Relaxed structures: Mn5Si3

Biaxial strain was applied to Mn5Si3 in the (0001) plane. Positive strain is tensile. The atoms and the rest of the lattice relaxed, so that the only stress is the imposed one.

Mn5Si3 (P63/mcm), relaxed in PBE (SIESTA):
{"group": "P6_3/mcm", "cell": {"a": 6.746, "c": 4.58}, "sites": [["Mn", "4d", "1/3", "2/3", 0], ["Mn", "6g", 0, 0.2367, 0.25], ["Si", "6g", 0, 0.3939, 0.75]]}

Mn5Si3 (P63/mcm), -3% biaxial strain in the (0001) plane, relaxed in PBEsol (VASP):
{"group": "P6_3/mcm", "cell": {"a": 6.463, "c": 4.638}, "sites": [["Mn", "4d", "1/3", "2/3", 0], ["Mn", "6g", 0, 0.2339, 0.25], ["Si", "6g", 0, 0.3966, 0.75]]}

Mn5Si3 (P63/mcm), -3% biaxial strain in the (0001) plane, relaxed in r2SCAN (VASP):
{"group": "P6_3/mcm", "cell": {"a": 6.481, "c": 4.629}, "sites": [["Mn", "4d", "1/3", "2/3", 0], ["Mn", "6g", 0, 0.2361, 0.25], ["Si", "6g", 0, 0.396, 0.75]]}

Mn5Si3 (P63/mcm), -3% biaxial strain in the (0001) plane, relaxed in PBE (SIESTA):
{"group": "P6_3/mcm", "cell": {"a": 6.543, "c": 4.688}, "sites": [["Mn", "4d", "1/3", "2/3", 0], ["Mn", "6g", 0, 0.2337, 0.25], ["Si", "6g", 0, 0.3969, 0.75]]}

Mn5Si3 (P63/mcm), -1.5% biaxial strain in the (0001) plane, relaxed in PBEsol (VASP):
{"group": "P6_3/mcm", "cell": {"a": 6.562, "c": 4.576}, "sites": [["Mn", "4d", "1/3", "2/3", 0], ["Mn", "6g", 0, 0.2354, 0.25], ["Si", "6g", 0, 0.3949, 0.75]]}

Mn5Si3 (P63/mcm), -1.5% biaxial strain in the (0001) plane, relaxed in r2SCAN (VASP):
{"group": "P6_3/mcm", "cell": {"a": 6.581, "c": 4.57}, "sites": [["Mn", "4d", "1/3", "2/3", 0], ["Mn", "6g", 0, 0.2377, 0.25], ["Si", "6g", 0, 0.3946, 0.75]]}

Mn5Si3 (P63/mcm), -1.5% biaxial strain in the (0001) plane, relaxed in PBE (SIESTA):
{"group": "P6_3/mcm", "cell": {"a": 6.644, "c": 4.627}, "sites": [["Mn", "4d", "1/3", "2/3", 0], ["Mn", "6g", 0, 0.2353, 0.25], ["Si", "6g", 0, 0.3954, 0.75]]}

Mn5Si3 (P63/mcm), +1.5% biaxial strain in the (0001) plane, relaxed in PBEsol (VASP):
{"group": "P6_3/mcm", "cell": {"a": 6.762, "c": 4.488}, "sites": [["Mn", "4d", "1/3", "2/3", 0], ["Mn", "6g", 0, 0.2378, 0.25], ["Si", "6g", 0, 0.3924, 0.75]]}

Mn5Si3 (P63/mcm), +1.5% biaxial strain in the (0001) plane, relaxed in r2SCAN (VASP):
{"group": "P6_3/mcm", "cell": {"a": 6.781, "c": 4.485}, "sites": [["Mn", "4d", "1/3", "2/3", 0], ["Mn", "6g", 0, 0.2402, 0.25], ["Si", "6g", 0, 0.3925, 0.75]]}

Mn5Si3 (P63/mcm), +1.5% biaxial strain in the (0001) plane, relaxed in PBE (SIESTA):
{"group": "P6_3/mcm", "cell": {"a": 6.847, "c": 4.543}, "sites": [["Mn", "4d", "1/3", "2/3", 0], ["Mn", "6g", 0, 0.2379, 0.25], ["Si", "6g", 0, 0.3931, 0.75]]}

Mn5Si3 (P63/mcm), +3% biaxial strain in the (0001) plane, relaxed in PBEsol (VASP):
{"group": "P6_3/mcm", "cell": {"a": 6.862, "c": 4.451}, "sites": [["Mn", "4d", "1/3", "2/3", 0], ["Mn", "6g", 0, 0.2386, 0.25], ["Si", "6g", 0, 0.3914, 0.75]]}

Mn5Si3 (P63/mcm), +3% biaxial strain in the (0001) plane, relaxed in r2SCAN (VASP):
{"group": "P6_3/mcm", "cell": {"a": 6.881, "c": 4.452}, "sites": [["Mn", "4d", "1/3", "2/3", 0], ["Mn", "6g", 0, 0.2413, 0.25], ["Si", "6g", 0, 0.3917, 0.75]]}

Mn5Si3 (P63/mcm), +3% biaxial strain in the (0001) plane, relaxed in PBE (SIESTA):
{"group": "P6_3/mcm", "cell": {"a": 6.948, "c": 4.509}, "sites": [["Mn", "4d", "1/3", "2/3", 0], ["Mn", "6g", 0, 0.238, 0.25], ["Si", "6g", 0, 0.3921, 0.75]]}

Mn5Si3 (P63/mcm), +3% biaxial strain in the (0001) plane, other dimensions held, relaxed in PBEsol (VASP):
{"group": "P6_3/mcm", "cell": {"a": 6.862, "c": 4.527}, "sites": [["Mn", "4d", "1/3", "2/3", 0], ["Mn", "6g", 0, 0.2394, 0.25], ["Si", "6g", 0, 0.3916, 0.75]]}

Mn5Si3 (P63/mcm), +3% biaxial strain in the (0001) plane, other dimensions held, relaxed in r2SCAN (VASP):
{"group": "P6_3/mcm", "cell": {"a": 6.881, "c": 4.523}, "sites": [["Mn", "4d", "1/3", "2/3", 0], ["Mn", "6g", 0, 0.242, 0.25], ["Si", "6g", 0, 0.3918, 0.75]]}

Mn5Si3 (P63/mcm), +3% biaxial strain in the (0001) plane, other dimensions held, relaxed in PBE (SIESTA):
{"group": "P6_3/mcm", "cell": {"a": 6.948, "c": 4.581}, "sites": [["Mn", "4d", "1/3", "2/3", 0], ["Mn", "6g", 0, 0.2393, 0.25], ["Si", "6g", 0, 0.3921, 0.75]]}
